Relaxed structures from a DFT study of Be on Al's site in AlF3 (R-3c)

They can include metastable forms and reference structures, such as a clean host or a free molecule. Learned potentials proposed many of the starting structures, and made any amorphous part.

A periodic cell (15 Al, 1 Be and 48 F atoms, net moment 1 μB), relaxed in DD-RSH-CAM:
64
Lattice="-4.884 -8.4593 0 -9.768 0 0 -4.884 -2.8198 -8.323" pbc="T T T"
Al -7.331 -7.041 -8.317
Al -9.772 -2.823 -8.321
Be -9.743 -10.994 -8.07
F -14.383 -9.862 -7.285
F -15.998 -7.971 -7.299
F -11.117 -7.987 -7.304
F -13.567 -7.521 -7.291
F -11.975 -5.628 -7.315
F -6.988 -5.604 -7.341
F -13.558 -3.667 -7.32
F -8.62 -3.729 -7.332
F -6.143 -3.255 -7.253
F -9.402 -9.789 -7.244
F -8.668 -7.455 -7.24
F -11.07 -3.315 -7.235
Al -12.258 -4.205 -6.276
Al -7.279 -4.198 -6.28
Al -14.651 -8.457 -6.246
Al -9.762 -8.446 -6.236
F -8.443 -5.197 -5.307
F -15.738 -9.394 -5.202
F -10.854 -9.415 -5.213
F -13.3 -8.938 -5.199
F -14.923 -7.053 -5.205
F -10.113 -7.085 -5.215
F -13.344 -5.145 -5.239
F -10.911 -4.748 -5.179
F -6.01 -4.717 -5.166
F -12.481 -2.803 -5.195
F -7.619 -2.831 -5.185
F -8.41 -8.881 -5.148
Al -12.204 -9.87 -4.17
Al -7.322 -9.864 -4.158
Al -9.764 -5.729 -4.214
Al -4.883 -5.64 -4.162
F -13.529 -6.557 -3.154
F -8.606 -6.639 -3.198
F -9.398 -4.342 -3.197
F -11.089 -2.42 -3.154
F -11.97 -8.49 -3.102
F -6.975 -8.52 -3.056
F -11.073 -6.173 -3.068
F -6.194 -6.139 -3.083
F -4.608 -4.222 -3.123
F -6.246 -2.356 -3.127
F -8.706 -1.899 -3.108
F -3.78 -1.881 -3.105
Al -9.727 -3.007 -2.228
Al -4.886 -2.819 -2.083
Al -12.268 -7.091 -2.035
Al -7.274 -7.075 -2.035
F -13.427 -7.997 -1.055
F -8.463 -7.968 -1.076
F -7.635 -5.613 -1.073
F -5.985 -3.759 -1.057
F -10.838 -3.708 -1.075
F -8.447 -3.279 -1.067
F -10.103 -1.363 -1.091
F -10.925 -7.559 -0.986
F -12.476 -5.627 -1.032
F -3.525 -3.29 -1.041
F -5.161 -1.421 -1.038
F -5.997 -7.512 -0.919
Al -7.328 -4.23 -0.006

A periodic cell (15 Al, 1 Be and 48 F atoms, charge -1), relaxed in DD-RSH-CAM:
64
Lattice="-4.884 -8.4593 0 -9.768 0 0 -4.884 -2.8198 -8.323" pbc="T T T"
Be -9.769 -11.274 -8.317
F -14.359 -9.866 -7.281
F -9.533 -9.886 -7.299
F -16.014 -8.012 -7.284
F -11.14 -7.967 -7.26
F -13.58 -7.505 -7.285
F -8.688 -7.532 -7.312
F -7.062 -5.667 -7.259
F -11.944 -5.63 -7.309
F -8.672 -3.763 -7.308
F -13.561 -3.719 -7.294
F -11.095 -3.285 -7.261
F -6.209 -3.314 -7.3
Al -9.76 -8.513 -6.282
Al -12.257 -4.209 -6.282
Al -7.281 -4.197 -6.282
Al -14.649 -8.459 -6.244
F -15.72 -9.413 -5.203
F -10.843 -9.386 -5.172
F -13.286 -8.907 -5.204
F -8.391 -8.948 -5.225
F -14.943 -7.052 -5.207
F -9.98 -7.065 -5.213
F -13.317 -5.176 -5.224
F -8.42 -5.116 -5.211
F -10.888 -4.738 -5.216
F -5.979 -4.7 -5.176
F -12.468 -2.83 -5.176
F -7.59 -2.796 -5.224
Al -14.649 -5.64 -4.163
Al -9.766 -5.639 -4.162
Al -12.208 -1.41 -4.163
Al -7.324 -1.41 -4.163
F -7.062 -8.449 -3.15
F -13.553 -6.581 -3.15
F -8.689 -1.894 -3.154
F -11.942 -8.484 -3.101
F -8.642 -6.542 -3.111
F -11.111 -6.163 -3.115
F -6.214 -6.105 -3.102
F -9.549 -4.214 -3.114
F -4.589 -4.227 -3.118
F -6.246 -2.373 -3.121
F -11.14 -2.331 -3.102
F -3.812 -1.865 -3.122
Al -4.881 -2.82 -2.082
Al -12.25 -7.082 -2.044
Al -7.274 -7.071 -2.043
Al -9.773 -2.766 -2.043
F -8.437 -7.995 -1.065
F -12.47 -5.613 -1.066
F -8.39 -3.311 -1.066
F -13.322 -7.964 -1.026
F -5.97 -7.559 -1.029
F -10.86 -7.517 -1.018
F -7.588 -5.648 -1.017
F -5.952 -3.773 -1.04
F -10.843 -3.749 -1.013
F -3.519 -3.267 -1.041
F -10 -1.395 -1.028
F -5.174 -1.413 -1.044
Al -12.207 -4.23 -0.002
Al -7.324 -4.23 -0.001
Al -4.882 0 -0.001

A periodic cell (15 Al, 1 Be and 48 F atoms, net moment 1 μB), relaxed in DD-RSH-CAM:
64
Lattice="-4.884 -8.4593 0 -9.768 0 0 -4.884 -2.8198 -8.323" pbc="T T T"
Al -14.646 -11.278 -8.322
Al -7.332 -7.039 -8.315
Be -9.667 -11.013 -8.082
F -14.371 -9.86 -7.285
F -15.997 -7.973 -7.299
F -11.118 -7.968 -7.286
F -13.567 -7.516 -7.291
F -11.981 -5.618 -7.325
F -6.988 -5.605 -7.334
F -13.569 -3.668 -7.343
F -8.627 -3.734 -7.323
F -11.082 -3.304 -7.25
F -9.418 -9.788 -7.249
F -8.671 -7.456 -7.247
F -6.146 -3.241 -7.223
Al -12.256 -4.203 -6.284
Al -7.273 -4.189 -6.274
Al -14.65 -8.457 -6.247
Al -9.763 -8.446 -6.238
F -8.436 -5.193 -5.3
F -15.739 -9.402 -5.214
F -10.856 -9.4 -5.201
F -13.302 -8.929 -5.188
F -8.409 -8.883 -5.161
F -14.926 -7.054 -5.203
F -10.09 -7.079 -5.212
F -13.343 -5.145 -5.249
F -10.905 -4.744 -5.193
F -6.009 -4.718 -5.155
F -12.496 -2.805 -5.212
F -7.626 -2.823 -5.176
Al -17.096 -9.868 -4.175
Al -12.205 -9.866 -4.164
Al -9.756 -5.717 -4.211
Al -14.648 -5.64 -4.159
F -13.523 -6.56 -3.151
F -8.606 -6.627 -3.179
F -9.409 -4.327 -3.202
F -11.095 -2.42 -3.171
F -11.967 -8.486 -3.093
F -6.986 -8.517 -3.082
F -11.075 -6.163 -3.083
F -6.186 -6.144 -3.08
F -4.602 -4.227 -3.117
F -6.244 -2.353 -3.126
F -8.713 -1.885 -3.092
F -3.78 -1.885 -3.113
Al -9.738 -2.999 -2.228
Al -4.884 -2.818 -2.083
Al -12.253 -7.08 -2.033
Al -7.26 -7.087 -2.035
F -8.441 -7.981 -1.071
F -5.986 -3.751 -1.052
F -10.841 -3.731 -1.083
F -8.458 -3.286 -1.065
F -13.384 -7.975 -1.019
F -5.965 -7.58 -0.96
F -10.892 -7.538 -0.999
F -12.475 -5.618 -1.037
F -7.598 -5.636 -1.046
F -3.524 -3.281 -1.038
F -10.257 -1.435 -1.05
F -5.153 -1.413 -1.042
Al -7.326 -4.232 -0.006

A periodic cell (15 Al, 1 Be and 48 F atoms, charge +1, net moment 2 μB), relaxed in DD-RSH-CAM:
64
Lattice="-4.884 -8.4593 0 -9.768 0 0 -4.884 -2.8198 -8.323" pbc="T T T"
Al -12.195 -7.045 -8.317
Be -4.957 -3.112 -7.736
F -11.1 -8.056 -7.351
F -8.667 -7.658 -7.353
F -11.246 -3.274 -7.404
F -9.546 -10.066 -7.307
F -14.445 -9.882 -7.297
F -15.984 -7.957 -7.296
F -13.539 -7.572 -7.307
F -7.139 -5.656 -7.262
F -6.352 -3.301 -7.286
F -11.928 -5.678 -7.235
F -8.762 -3.766 -7.222
F -13.674 -3.925 -7.081
Al -14.649 -8.461 -6.25
Al -9.768 -8.53 -6.289
Al -12.191 -4.251 -6.219
Al -7.36 -4.244 -6.221
F -10.017 -7.023 -5.291
F -5.91 -4.69 -5.267
F -10.727 -4.594 -5.333
F -15.755 -9.352 -5.192
F -10.868 -9.41 -5.23
F -13.305 -8.964 -5.219
F -8.434 -8.974 -5.217
F -14.869 -7.039 -5.208
F -7.609 -2.851 -5.154
F -12.427 -2.834 -5.185
F -13.183 -5.208 -5.067
F -8.324 -5.208 -5.13
Al -9.773 -5.551 -4.256
Al -12.209 -9.87 -4.173
Al -4.888 -5.637 -4.173
Al -12.207 -1.412 -4.165
F -11.208 -5.937 -3.316
F -11.916 -8.379 -3.191
F -6.349 -6.106 -3.216
F -7.114 -8.414 -3.105
F -8.891 -6.581 -3.123
F -4.667 -4.256 -3.109
F -9.518 -4.16 -3.127
F -6.225 -2.3 -3.116
F -11.092 -2.231 -3.062
F -3.779 -1.911 -3.131
F -8.646 -1.802 -3.058
F -13.636 -6.628 -3.008
Al -12.078 -6.924 -2.257
Al -7.515 -6.979 -2.22
Al -4.881 -2.82 -2.087
Al -9.753 -2.708 -2.015
F -10.818 -7.499 -1.157
F -5.783 -7.437 -1.205
F -12.409 -5.687 -1.075
F -7.528 -5.654 -1.094
F -3.539 -3.343 -1.058
F -5.1 -1.386 -1.061
F -8.354 -7.942 -1.01
F -10.859 -3.657 -1.009
F -5.983 -3.719 -1.036
F -8.418 -3.274 -1.002
F -13.031 -8.246 -0.925
F -9.933 -1.207 -0.94
Al -12.207 -4.232 -0.005
Al -4.893 -0.005 -0.001

A periodic cell (15 Al, 1 Be and 48 F atoms, charge +3), relaxed in DD-RSH-CAM:
64
Lattice="-4.884 -8.4593 0 -9.768 0 0 -4.884 -2.8198 -8.323" pbc="T T T"
Al -17.056 -7.078 -8.317
Al -12.169 -7.036 -8.311
Al -9.908 -2.895 -8.229
F -18.509 -10.286 -7.399
F -11.007 -8.089 -7.362
F -7.107 -5.592 -7.355
F -11.361 -3.306 -7.35
F -14.503 -9.923 -7.258
F -15.92 -7.903 -7.278
F -13.448 -7.631 -7.27
F -6.534 -3.156 -7.264
F -8.618 -7.689 -7.238
F -11.898 -5.647 -7.185
F -8.854 -3.815 -7.102
F -13.927 -3.072 -7.042
Al -14.619 -8.458 -6.218
Al -7.364 -4.311 -6.166
Al -9.772 -8.345 -6.116
Al -11.964 -4.282 -6.061
F -5.831 -4.686 -5.366
F -10.84 -9.471 -5.325
F -15.757 -9.301 -5.157
F -13.278 -9.046 -5.218
F -14.759 -7.028 -5.189
F -10.154 -6.992 -5.167
F -13.156 -5.133 -5.182
F -10.542 -4.578 -5.198
F -8.463 -8.951 -5.116
F -8.226 -5.418 -5.14
F -7.594 -2.95 -5.071
F -12.341 -2.84 -5.136
Al -9.63 -5.656 -4.157
Al -14.572 -5.585 -4.215
Al -7.286 -1.449 -4.165
Al -12.149 -1.394 -4.097
F -6.238 -5.998 -3.264
F -11.942 -8.376 -3.183
F -11.068 -5.88 -3.177
F -4.59 -4.189 -3.18
F -8.766 -6.745 -3.079
F -9.218 -4.328 -3.107
F -10.977 -2.321 -3.088
F -6.135 -2.242 -3.116
F -8.591 -1.92 -3.051
F -6.989 -8.423 -3.012
F -13.536 -6.53 -3.039
F -3.667 -1.888 -3.021
Al -7.267 -6.872 -2.256
Al -12.026 -6.902 -2.245
Al -9.65 -2.98 -2.161
Al -4.838 -2.83 -2.073
F -13.889 -8.745 -1.321
F -10.879 -7.613 -1.109
F -7.668 -5.567 -1.148
F -10.821 -3.704 -1.075
F -5.988 -3.739 -1.06
F -6.123 -7.335 -0.966
F -12.404 -5.76 -0.984
F -3.539 -3.427 -1.03
F -5.077 -1.436 -0.978
F -9.907 -1.201 -0.975
F -8.434 -3.209 -0.923
F -8.295 -8.051 -0.755
Be -6.994 -8.064 -0.053

A periodic cell (15 Al, 1 Be and 48 F atoms, charge +2, net moment 3 μB), relaxed in DD-RSH-CAM:
64
Lattice="-4.884 -8.4593 0 -9.768 0 0 -4.884 -2.8198 -8.323" pbc="T T T"
Al -7.316 -7.027 -8.315
Al -9.77 -2.834 -8.315
Be -5.242 -2.982 -7.98
F -9.072 -9.815 -7.389
F -7.006 -5.529 -7.39
F -13.772 -3.665 -7.414
F -11.226 -3.295 -7.387
F -14.471 -9.867 -7.307
F -11.012 -7.991 -7.312
F -15.968 -7.895 -7.297
F -13.502 -7.589 -7.295
F -12.025 -5.624 -7.295
F -8.653 -7.474 -7.18
F -8.735 -3.738 -7.207
F -6.338 -3.112 -7.037
Al -14.64 -8.457 -6.251
Al -12.246 -4.205 -6.278
Al -7.389 -4.241 -6.176
Al -9.796 -8.275 -6.095
F -10.842 -9.458 -5.323
F -8.428 -5.35 -5.329
F -12.542 -2.743 -5.326
F -15.781 -9.342 -5.222
F -13.303 -8.993 -5.213
F -14.841 -7.051 -5.196
F -13.337 -5.086 -5.226
F -6.047 -4.765 -5.157
F -10.844 -4.633 -5.232
F -8.465 -8.867 -5.134
F -10.242 -7.012 -5.073
F -7.689 -2.896 -5.038
Al -12.195 -9.854 -4.171
Al -14.651 -5.642 -4.16
Al -9.718 -5.599 -4.208
Al -12.196 -1.423 -4.176
F -11.834 -8.331 -3.267
F -9.213 -4.222 -3.279
F -11.028 -2.444 -3.258
F -8.646 -6.603 -3.138
F -13.476 -6.534 -3.111
F -11.02 -5.835 -3.053
F -4.669 -4.239 -3.117
F -6.21 -2.256 -3.117
F -3.729 -1.947 -3.123
F -6.998 -8.551 -3.024
F -6.139 -6.243 -3.045
F -8.671 -1.752 -2.978
Al -9.697 -2.972 -2.252
Al -12.037 -6.909 -2.223
Al -7.303 -7.099 -2.066
Al -4.876 -2.819 -2.087
F -13.274 -8.24 -1.259
F -10.848 -3.742 -1.154
F -10.878 -7.575 -1.113
F -6.013 -3.699 -1.052
F -8.355 -7.982 -0.978
F -12.473 -5.72 -0.97
F -7.472 -5.69 -1.025
F -3.544 -3.368 -1.04
F -8.483 -3.293 -1.038
F -5.074 -1.409 -1.044
F -5.731 -7.777 -0.863
F -10.701 -1.484 -0.944
Al -7.314 -4.235 -0.01

A periodic cell (16 Al and 48 F atoms), relaxed in DD-RSH-CAM:
64
Lattice="-4.884 -8.4593 0 -9.768 0 0 -4.884 -2.8198 -8.323" pbc="T T T"
Al -17.082 -7.054 -8.322
Al -12.198 -7.054 -8.321
Al -14.645 -2.823 -8.319
Al -9.756 -2.822 -8.321
F -14.387 -9.867 -7.289
F -9.473 -9.875 -7.279
F -15.989 -7.97 -7.275
F -11.103 -7.996 -7.296
F -13.545 -7.53 -7.273
F -8.663 -7.52 -7.271
F -11.927 -5.645 -7.276
F -7.047 -5.628 -7.302
F -13.565 -3.773 -7.275
F -8.679 -3.751 -7.261
F -11.132 -3.291 -7.297
F -6.246 -3.28 -7.284
Al -14.641 -8.464 -6.241
Al -9.755 -8.465 -6.242
Al -12.201 -4.234 -6.241
Al -7.314 -4.234 -6.24
F -15.737 -9.398 -5.21
F -10.851 -9.405 -5.214
F -13.293 -8.956 -5.204
F -8.41 -8.935 -5.189
F -14.894 -7.059 -5.191
F -10.041 -7.051 -5.204
F -13.27 -5.174 -5.183
F -8.387 -5.187 -5.197
F -10.829 -4.69 -5.205
F -5.944 -4.716 -5.221
F -12.476 -2.816 -5.212
F -7.574 -2.835 -5.183
Al -14.639 -5.646 -4.156
Al -9.757 -5.645 -4.158
Al -12.199 -1.413 -4.16
Al -7.313 -1.411 -4.159
F -11.943 -8.451 -3.134
F -7.037 -8.471 -3.111
F -13.57 -6.576 -3.092
F -8.684 -6.6 -3.113
F -11.127 -6.096 -3.123
F -6.241 -6.116 -3.13
F -9.473 -4.235 -3.116
F -4.621 -4.231 -3.124
F -11.102 -2.353 -3.135
F -6.221 -2.331 -3.113
F -8.662 -1.881 -3.106
F -3.776 -1.892 -3.111
Al -12.197 -7.055 -2.076
Al -7.317 -7.057 -2.077
Al -9.759 -2.822 -2.077
Al -4.873 -2.823 -2.078
F -10.832 -7.533 -1.059
F -13.277 -8.008 -1.035
F -8.385 -8 -1.024
F -5.945 -7.507 -1.044
F -12.466 -5.659 -1.018
F -7.582 -5.643 -1.041
F -10.851 -3.762 -1.048
F -5.968 -3.751 -1.042
F -8.411 -3.289 -1.023
F -3.525 -3.314 -1.042
F -10.037 -1.41 -1.042
F -5.125 -1.417 -1.032

A periodic cell (15 Al, 1 Be and 48 F atoms, charge +3), relaxed in HSE06:
64
Lattice="-4.884 -8.4593 0 -9.768 0 0 -4.884 -2.8198 -8.323" pbc="T T T"
Al -17.056 -7.086 -8.315
Al -12.168 -7.041 -8.312
Al -9.878 -2.878 -8.254
F -18.508 -10.266 -7.357
F -6.942 -5.593 -7.362
F -14.301 -9.916 -7.289
F -11.097 -8.195 -7.334
F -16.014 -8.065 -7.266
F -8.712 -7.574 -7.262
F -13.539 -7.464 -7.263
F -11.359 -3.182 -7.311
F -11.788 -5.604 -7.241
F -8.856 -3.917 -7.179
F -6.547 -3.05 -7.227
F -13.947 -3.084 -6.954
Al -14.614 -8.463 -6.219
Al -7.362 -4.308 -6.184
Al -9.793 -8.355 -6.112
Al -11.965 -4.263 -6.069
F -5.795 -4.572 -5.35
F -10.763 -9.567 -5.275
F -15.662 -9.478 -5.169
F -13.191 -8.906 -5.221
F -8.382 -8.862 -5.162
F -14.95 -7.036 -5.181
F -10.281 -6.989 -5.175
F -8.212 -5.506 -5.192
F -13.128 -5.257 -5.237
F -10.506 -4.491 -5.189
F -12.447 -2.882 -5.062
F -7.735 -2.947 -5.089
Al -9.643 -5.663 -4.174
Al -14.582 -5.585 -4.221
Al -7.301 -1.457 -4.161
Al -12.147 -1.389 -4.094
F -11.119 -5.797 -3.168
F -6.304 -5.835 -3.242
F -4.429 -4.192 -3.184
F -11.859 -8.416 -3.12
F -6.868 -8.383 -3.085
F -8.814 -6.828 -3.106
F -13.603 -6.646 -3.067
F -9.113 -4.345 -3.12
F -6.229 -2.407 -3.116
F -8.703 -1.83 -3.092
F -11.075 -2.4 -3.009
F -3.762 -1.738 -3.031
Al -7.277 -6.859 -2.281
Al -12.057 -6.897 -2.247
Al -9.646 -3.005 -2.166
Al -4.836 -2.834 -2.079
F -10.832 -7.494 -1.086
F -7.775 -5.607 -1.108
F -10.737 -3.862 -1.06
F -5.905 -3.875 -1.053
F -8.907 -0.426 -1.089
F -6.024 -7.27 -1.018
F -12.557 -5.765 -0.99
F -3.452 -3.284 -1.032
F -8.349 -3.13 -0.967
F -5.226 -1.428 -1.005
F -8.213 -8.126 -0.856
F -10.001 -1.233 -0.908
Be -6.906 -8.005 -0.106

A periodic cell (15 Al, 1 Be and 48 F atoms, charge +2, net moment 3 μB), relaxed in HSE06:
64
Lattice="-4.884 -8.4593 0 -9.768 0 0 -4.884 -2.8198 -8.323" pbc="T T T"
Al -12.214 -7.034 -8.312
Al -9.753 -2.846 -8.285
Be -5.179 -3.485 -7.997
F -9.035 -9.474 -7.362
F -14.307 -9.866 -7.303
F -16.074 -8.067 -7.317
F -11.193 -8.111 -7.265
F -8.76 -7.523 -7.313
F -13.639 -7.423 -7.315
F -11.865 -5.613 -7.265
F -6.941 -5.628 -7.313
F -13.715 -3.829 -7.279
F -11.246 -3.154 -7.341
F -8.78 -3.887 -7.231
F -6.368 -3.147 -7.188
Al -14.664 -8.447 -6.252
Al -12.239 -4.18 -6.246
Al -7.385 -4.25 -6.181
Al -9.876 -8.385 -6.093
F -10.798 -9.613 -5.266
F -10.763 -4.448 -5.261
F -12.664 -2.736 -5.259
F -15.739 -9.434 -5.21
F -13.244 -8.853 -5.231
F -15.029 -7.026 -5.214
F -10.324 -6.949 -5.225
F -8.355 -5.4 -5.243
F -13.229 -5.223 -5.163
F -5.952 -4.608 -5.176
F -8.447 -8.703 -5.066
F -7.8 -2.868 -5.109
Al -9.811 -5.535 -4.251
Al -12.228 -9.863 -4.164
Al -7.347 -9.847 -4.157
Al -4.9 -5.639 -4.156
F -11.734 -8.337 -3.292
F -8.931 -6.694 -3.159
F -11.223 -5.773 -3.19
F -9.24 -4.203 -3.208
F -11.136 -2.456 -3.182
F -13.659 -6.72 -3.09
F -6.316 -6.078 -3.07
F -4.542 -4.251 -3.094
F -6.318 -2.396 -3.092
F -3.839 -1.8 -3.1
F -6.944 -8.456 -3.026
F -8.739 -1.635 -3.028
Al -12.128 -6.925 -2.266
Al -7.531 -7.008 -2.203
Al -9.715 -2.857 -2.186
Al -4.895 -2.82 -2.071
F -10.791 -7.437 -1.126
F -12.559 -5.649 -1.088
F -10.746 -3.87 -1.125
F -12.702 -8.213 -0.991
F -8.289 -8.057 -0.994
F -7.648 -5.685 -1.044
F -5.92 -3.84 -1.01
F -8.371 -3.165 -1.049
F -3.47 -3.213 -1.027
F -10.366 -1.49 -0.974
F -5.235 -1.389 -1.037
F -5.139 -8.027 -0.93
Al -12.139 -4.217 -0.074

A periodic cell (15 Al, 1 Be and 48 F atoms, charge +1, net moment 2 μB), relaxed in HSE06:
64
Lattice="-4.884 -8.4593 0 -9.768 0 0 -4.884 -2.8198 -8.323" pbc="T T T"
Be -4.907 -2.882 -7.591
F -11.178 -8.166 -7.362
F -14.291 -9.887 -7.295
F -16.057 -8.085 -7.314
F -8.739 -7.457 -7.298
F -13.623 -7.44 -7.298
F -11.823 -5.665 -7.271
F -6.919 -5.618 -7.334
F -8.767 -3.884 -7.268
F -11.236 -3.2 -7.316
F -9.311 -9.951 -7.239
F -13.711 -3.959 -7.171
F -6.347 -3.141 -7.213
Al -14.66 -8.474 -6.254
Al -9.774 -8.503 -6.276
Al -12.204 -4.257 -6.221
Al -7.354 -4.264 -6.228
F -10.806 -9.57 -5.257
F -10.259 -7.09 -5.282
F -8.332 -5.405 -5.258
F -15.695 -9.509 -5.204
F -13.251 -8.87 -5.215
F -8.377 -8.815 -5.173
F -15.033 -7.065 -5.209
F -10.735 -4.57 -5.244
F -5.897 -4.606 -5.225
F -12.58 -2.841 -5.168
F -13.185 -5.316 -5.136
F -7.779 -2.89 -5.137
Al -9.785 -5.72 -4.275
Al -7.327 -9.862 -4.157
Al -4.898 -5.66 -4.165
Al -7.324 -1.428 -4.185
F -11.796 -8.425 -3.214
F -8.848 -6.802 -3.19
F -6.393 -5.999 -3.197
F -11.206 -5.939 -3.2
F -9.273 -4.348 -3.2
F -6.908 -8.466 -3.082
F -13.688 -6.736 -3.059
F -4.517 -4.259 -3.115
F -11.12 -2.404 -3.057
F -6.301 -2.443 -3.128
F -8.742 -1.764 -3.056
F -3.834 -1.796 -3.111
Al -12.169 -7.011 -2.176
Al -7.432 -7.033 -2.168
Al -9.691 -3.004 -2.228
Al -4.891 -2.832 -2.088
F -10.78 -7.428 -1.101
F -12.565 -5.666 -1.065
F -7.779 -5.607 -1.12
F -5.954 -3.856 -1.062
F -10.774 -3.781 -1.068
F -3.478 -3.219 -1.052
F -5.267 -1.414 -1.053
F -14.774 -8.767 -0.961
F -12.942 -8.274 -0.998
F -8.321 -8.081 -1.025
F -5.89 -7.093 -1.049
F -8.415 -3.122 -1.014
Al -12.214 -4.235 -0.011
Al -7.335 -4.237 -0.001
Al -4.891 -0.02 0

A periodic cell (15 Al, 1 Be and 48 F atoms, net moment 1 μB), relaxed in HSE06:
64
Lattice="-4.884 -8.4593 0 -9.768 0 0 -4.884 -2.8198 -8.323" pbc="T T T"
Al -7.331 -7.015 -8.314
Al -9.758 -2.824 -8.32
Be -14.447 -2.72 -8.007
F -14.226 -9.86 -7.297
F -9.351 -9.82 -7.29
F -16.064 -8.081 -7.301
F -11.195 -8.09 -7.287
F -13.637 -7.412 -7.314
F -8.753 -7.367 -7.282
F -11.815 -5.642 -7.306
F -6.893 -5.619 -7.274
F -13.612 -3.864 -7.324
F -8.674 -3.832 -7.321
F -11.149 -3.192 -7.257
F -6.163 -3.143 -7.191
Al -14.652 -8.46 -6.254
Al -9.774 -8.443 -6.255
Al -12.228 -4.236 -6.27
Al -7.261 -4.178 -6.255
F -15.683 -9.534 -5.246
F -10.786 -9.484 -5.188
F -13.234 -8.8 -5.198
F -8.351 -8.798 -5.22
F -15.055 -7.062 -5.196
F -10.183 -7.037 -5.221
F -13.25 -5.288 -5.226
F -8.376 -5.235 -5.24
F -10.834 -4.585 -5.187
F -12.657 -2.821 -5.241
F -7.732 -2.794 -5.19
F -5.936 -4.616 -5.12
Al -12.206 -9.847 -4.157
Al -9.785 -5.639 -4.189
Al -12.233 -1.428 -4.217
Al -14.632 -5.66 -4.146
F -6.941 -8.484 -3.188
F -8.723 -6.677 -3.165
F -11.2 -2.49 -3.185
F -11.818 -8.477 -3.076
F -13.603 -6.702 -3.118
F -11.169 -6.033 -3.097
F -9.365 -4.241 -3.137
F -4.47 -4.241 -3.106
F -6.315 -2.466 -3.124
F -3.871 -1.775 -3.145
F -8.771 -1.731 -3.109
F -6.237 -6.068 -3.04
Al -9.782 -2.829 -2.157
Al -7.349 -7.113 -2.132
Al -4.888 -2.814 -2.089
Al -12.237 -7.077 -2.011
F -8.362 -8.121 -1.091
F -5.846 -7.791 -1.117
F -5.924 -3.87 -1.061
F -8.391 -3.174 -1.058
F -10.389 -1.318 -1.062
F -10.78 -7.398 -1.009
F -7.633 -5.722 -1.022
F -12.591 -5.595 -1.047
F -10.794 -3.783 -1.049
F -3.469 -3.148 -1.036
F -5.291 -1.41 -1.041
F -13.243 -8.073 -0.938
Al -7.33 -4.233 -0.017

A periodic cell (15 Al, 1 Be and 48 F atoms, charge +1, net moment 2 μB), relaxed in DD-RSH-CAM:
64
Lattice="-4.884 -8.4593 0 -9.768 0 0 -4.884 -2.8198 -8.323" pbc="T T T"
Al -9.794 -2.837 -8.31
Be -10.169 -10.799 -8.21
F -6.993 -5.579 -7.366
F -14.471 -9.881 -7.291
F -9.458 -9.837 -7.269
F -11.11 -7.996 -7.34
F -15.99 -7.937 -7.282
F -13.554 -7.538 -7.297
F -8.646 -7.488 -7.296
F -8.64 -3.71 -7.277
F -11.196 -3.361 -7.29
F -6.121 -3.234 -7.306
F -11.938 -5.653 -7.195
F -13.806 -4.403 -7.147
Al -9.743 -8.411 -6.257
Al -7.23 -4.199 -6.289
Al -14.65 -8.458 -6.247
Al -12.047 -4.298 -6.069
F -10.029 -6.958 -5.281
F -5.828 -4.694 -5.279
F -12.539 -2.823 -5.287
F -15.754 -9.376 -5.206
F -10.839 -9.313 -5.193
F -13.29 -8.965 -5.234
F -8.409 -8.887 -5.175
F -14.839 -7.045 -5.185
F -8.259 -5.187 -5.232
F -10.644 -4.567 -5.151
F -7.493 -2.819 -5.222
F -13.105 -5.214 -4.994
Al -17.089 -9.861 -4.163
Al -12.183 -9.857 -4.183
Al -9.607 -5.625 -4.204
Al -14.632 -5.652 -4.128
F -8.667 -6.681 -3.206
F -6.26 -6.125 -3.16
F -11.036 -6.031 -3.183
F -11.092 -2.46 -3.249
F -8.655 -1.894 -3.16
F -11.991 -8.418 -3.111
F -9.311 -4.278 -3.096
F -4.639 -4.245 -3.1
F -6.209 -2.293 -3.121
F -3.768 -1.911 -3.131
F -7.018 -8.503 -3.045
F -13.588 -6.606 -2.999
Al -12.083 -6.938 -2.201
Al -9.731 -2.856 -2.158
Al -7.363 -7.028 -2.092
Al -4.876 -2.816 -2.082
F -10.222 -1.356 -1.254
F -8.499 -7.919 -1.056
F -7.704 -5.54 -1.148
F -10.838 -3.778 -1.115
F -3.516 -3.325 -1.067
F -11.014 -7.617 -1.018
F -12.464 -5.698 -1.032
F -5.998 -3.717 -1.04
F -8.443 -3.16 -0.964
F -5.112 -1.418 -1.024
F -6.091 -7.303 -0.937
F -13.86 -8.576 -0.765
Al -12.181 -4.214 -0.022
Al -7.341 -4.226 -0.023

A periodic cell (15 Al, 1 Be and 48 F atoms, net moment 1 μB), relaxed in DD-RSH-CAM:
64
Lattice="-4.884 -8.4593 0 -9.768 0 0 -4.884 -2.8198 -8.323" pbc="T T T"
Al -7.335 -7.042 -8.317
Be -9.618 -11.059 -8.022
F -6.976 -5.592 -7.356
F -14.383 -9.858 -7.29
F -16 -7.965 -7.296
F -11.115 -7.984 -7.306
F -13.565 -7.517 -7.288
F -11.968 -5.629 -7.308
F -13.553 -3.681 -7.331
F -8.612 -3.721 -7.329
F -9.383 -9.788 -7.249
F -8.672 -7.442 -7.237
F -11.071 -3.315 -7.242
F -6.119 -3.236 -7.22
Al -12.235 -4.213 -6.265
Al -7.268 -4.189 -6.279
Al -14.651 -8.456 -6.248
Al -9.765 -8.444 -6.242
F -8.435 -5.195 -5.307
F -15.745 -9.398 -5.219
F -10.858 -9.412 -5.22
F -13.307 -8.941 -5.194
F -8.418 -8.878 -5.153
F -14.919 -7.054 -5.204
F -10.11 -7.078 -5.213
F -13.333 -5.146 -5.239
F -10.895 -4.735 -5.174
F -5.998 -4.718 -5.17
F -12.493 -2.802 -5.214
F -7.62 -2.831 -5.173
Al -12.204 -9.867 -4.168
Al -7.328 -9.861 -4.173
Al -9.755 -5.718 -4.203
Al -14.649 -5.641 -4.159
F -8.608 -6.633 -3.191
F -9.39 -4.322 -3.194
F -11.088 -2.415 -3.176
F -11.967 -8.481 -3.103
F -6.987 -8.514 -3.082
F -13.532 -6.563 -3.145
F -11.078 -6.158 -3.07
F -6.201 -6.131 -3.096
F -4.607 -4.222 -3.124
F -6.24 -2.345 -3.126
F -8.706 -1.883 -3.09
F -3.775 -1.886 -3.11
Al -9.736 -2.989 -2.221
Al -4.884 -2.818 -2.085
Al -12.268 -7.088 -2.028
Al -7.268 -7.076 -2.042
F -8.457 -7.97 -1.083
F -7.629 -5.613 -1.07
F -10.845 -3.753 -1.097
F -5.995 -3.745 -1.06
F -10.286 -1.424 -1.055
F -13.399 -8 -1.021
F -10.914 -7.556 -0.992
F -5.993 -7.553 -0.977
F -12.492 -5.633 -1.02
F -8.467 -3.258 -1.043
F -3.525 -3.289 -1.043
F -5.151 -1.419 -1.036
Al -9.761 -8.459 -0.002
Al -7.33 -4.233 -0.009
